Computed properties of Al4SiO8 (C2/m)

The starting structure is that of Ga4GeO8 (C2/m), with Ga replaced by Al and Ge replaced by Si.

GPAW relaxed the cell in PBEsol, with GPAW's PBE PAW data sets, plane waves to 800 eV, Gaussian smearing of 0.02 eV. A copy was also relaxed with the machine-learned potential MACE-MPA-0.

Computing times, on virtual CPUs of a shared server
Method | k-points | One run
PBEsol (GPAW) | 9×9×9 | 7.5 min on 8 CPUs
MACE-MPA-0 | n/a | under 1 s on 1 CPU
One run is the wall time to compute the 13-atom cell from scratch, at fixed geometry with those k-points, plus any analysis of its bands, orbitals and charges, which differs between methods.

In PBEsol, the valence edge lies off the points of symmetry and was only roughly located, which at times puts the hole mass 10% or more off.

Property | PBEsol | MACE-MPA-0
Band gap (eV) | 4.49 | n/a
Formation energy (eV/atom) | −2.948 | −3.077
Volume per atom (Å³) | 9.69 | 9.80
Bulk modulus (GPa) | n/a | 187
Harmonic-mean electron mass (m_e) | 0.395 | n/a
Harmonic-mean hole mass (m_e) | 4.35 | n/a

In PBEsol the gap is indirect; the valence edge is mainly O p; the conduction edge is mainly O s and Al s. Local-orbital LDA in the program SIESTA disagrees on the harmonic-mean hole mass, giving 7.04 m_e.

At 0 K, MACE-MPA-0 finds no imaginary vibration in a supercell of 26 atoms.

{"space_group": "C2/m (No. 12)", "abc_angstrom": [11.824, 2.875, 9.084], "angles": [90, 125.34, 90], "sites": [["O", "4i", 0.1118, 0, 0.6971], ["O", "4i", 0.4414, 0, 0.0713], ["O", "4i", 0.355, 0, 0.5382], ["O", "4i", 0.1572, 0, 0.2123], ["Al", "4i", 0.4619, 0, 0.2809], ["Al", "4i", 0.242, 0, 0.6397], ["Si", "2a", 0, 0, 0]]}

Si has 6 O at 1.74 to 1.87 Å.